Relaxed structures: InVP2Br2

In InVP2Br2, every In atom was replaced by Tl or Bi. Each began in the structure of InVP2Br2, and the atoms and the lattice relaxed within its symmetry.

TlVP2Br2 (P-6m2), held on the lattice of InVP2Br2, relaxed in PBE+D3(BJ) (GPAW):
{"group": "P-6m2", "cell": {"a": 3.67, "c": 11.747}, "sites": [["Br", "2g", 0, 0, 0.3158], ["P", "2h", "1/3", "2/3", 0.0961], ["Tl", "1d", "1/3", "2/3", 0.5], ["V", "1a", 0, 0, 0]]}
